Crystal record: Mg4La2PtCd (Amm2)

Mg4La2PtCd was built from Mg4La2PtAg (Amm2) by replacing Ag by Cd.

Method
Structure relaxed by r2SCAN in a DFT program. Relaxed separately: the hybrid HSE06 and PBEsol.

Computing times, on virtual CPUs of a shared AMD EPYC server
Method | k-points | One run
r2SCAN | 4×9×9 | 2.5 min on 1 CPU
PBEsol | 4×9×9 | 73 s on 1 CPU
r2SCAN+SOC | 4×9×9 | 1.7 min on 4 CPUs
HSE06 | 3×7×7 | 1.9 min on 4 CPUs
One run is the wall time to compute the 8-atom cell from scratch, at fixed geometry with those k-points, plus any analysis of its bands, orbitals and charges, which differs between methods.

HSE06 tends to make a metal's bands too wide and its moments too large, so a GGA is often nearer to measurement. The density of states is a broadened average over interpolated bands, and can be 20% or more from the value at the Fermi level itself.

Structure
The crystal is orthorhombic (Amm2). Its primitive cell in POSCAR format:
Mg4La2PtCd
1.0
8.165 0 0
0 2.3089 5.3174
0 -2.3089 5.3174
Mg Cd La Pt
4 1 2 1
Direct
0.1831 0.7133 0.7133
0.8169 0.7133 0.7133
0.2935 0.4101 0.4101
0.7065 0.4101 0.4101
0.5 0.832 0.832
0 0.0032 0.0032
0.5 0.1226 0.1226
0 0.2804 0.2804

Properties
Formation energy (eV/atom): r2SCAN gives −0.462, HSE06 gives −0.490, PBEsol gives −0.411
Volume per atom (Å³): r2SCAN gives 25.06, HSE06 gives 25.15, PBEsol gives 24.25
Bulk modulus (GPa): r2SCAN gives 51, HSE06 gives 50, PBEsol gives 53
Density of states at E_F (states/eV per atom): r2SCAN gives 0.59, HSE06 gives 0.50, PBEsol gives 0.64
Shear modulus (GPa): r2SCAN gives 24, HSE06 gives 24, PBEsol gives 24
Debye temperature from elasticity (K): r2SCAN gives 235, HSE06 gives 232, PBEsol gives 234

It has no band gap in r2SCAN. It has none in HSE06 either.

Stability
At 0 K, PBEsol finds no imaginary vibration at the zone centre, though the machine-learned potential PET-OMAD-S finds it unstable, with imaginary vibration at the zone centre (down to 26i cm⁻¹).